Hexagonal HfLiGa from first principles

This crystal was derived from HfAuGa (P-6m2) by replacing Au by Li.

Method
PBE: plane-wave DFT (GPAW), gave the structure
PET-OMAD-S: machine-learned potential, relaxed for itself

Computing times, on virtual CPUs of a shared server
Method | k-points | One run
PBE (GPAW) | 11×11×7 | 96 s on 2 CPUs
PET-OMAD-S | n/a | under 1 s on 1 CPU
One run is the wall time to compute the 6-atom cell from scratch, at fixed geometry with those k-points, plus any analysis of its bands, orbitals and charges, which differs between methods.

The density of states is a broadened average over interpolated bands, and can be 20% or more from the value at the Fermi level itself.

Properties
Formation energy (eV/atom): PBE gives −0.207, PET-OMAD-S gives −0.221
Volume per atom (Å³): PBE gives 17.30, PET-OMAD-S gives 16.44
Bulk modulus (GPa): PET-OMAD-S gives 83
Density of states within 0.4 eV of E_F (states/eV per atom): PBE gives 0.59

It has no band gap in PBE, and the states at the Fermi level are mainly Hf d.

Stability
At 0 K, PET-OMAD-S finds no imaginary vibration in a supercell of 48 atoms.

Structure
data_HfLiGa
_symmetry_space_group_name_H-M 'P-6m2'
_symmetry_Int_Tables_number 187
_cell_length_a 4.396
_cell_length_b 4.396
_cell_length_c 3.101
_cell_angle_alpha 90
_cell_angle_beta 90
_cell_angle_gamma 120
loop_
_atom_site_label
_atom_site_fract_x
_atom_site_fract_y
_atom_site_fract_z
Ga1 0.6667 0.3333 0.5
Hf1 0 0 0
Li1 0.3333 0.6667 0.5